Relaxed structures: W3S4Se2

Sheets with different numbers of (001) layers were taken from layered W3S4Se2, stacked as in the bulk. Indices refer to the conventional cell of the ordered crystal (Cm). On the hexagonal axes of the simpler crystal in which S and Se aren't told apart, (001) is of the type {0001}. Each sheet stands free in vacuum, and its atoms and in-plane lattice relaxed.

A sheet of W3S4Se2 (Cm), 1 layer, relaxed in PBE+D3(BJ) (GPAW):
9
Lattice="5.5383 -0.0002 0 -2.769 4.7964 0 0 0 16.2983" pbc="T T F"
Se 2.769 1.599 6.495
Se 0 3.198 6.495
S 0 0 6.666
W 1.83 0 8.224
W -0.915 1.585 8.224
W 1.854 3.212 8.224
S 0 0 9.802
S 2.769 1.599 9.769
S 0 3.198 9.769

A sheet of W3S4Se2 (Cm), 2 layers, relaxed in PBE+D3(BJ) (GPAW):
18
Lattice="5.5365 -0.0001 0 -2.7679 4.7949 0 0 0 22.4716" pbc="T T F"
Se 2.768 1.596 6.473
Se -0.002 3.196 6.473
S 0 0 6.644
W 4.621 1.583 8.203
W 1.853 3.209 8.199
W -0.939 4.794 8.203
S 2.766 1.6 9.745
S 0.003 3.196 9.745
S 2.766 4.791 9.777
Se 1.851 0.009 12.696
Se -0.918 1.608 12.696
S 1.851 3.205 12.858
W 0.937 1.622 14.419
W 3.678 3.205 14.419
W 0.937 4.788 14.419
S 1.851 0.009 15.964
S -0.918 1.607 15.964
S 1.851 3.205 15.998
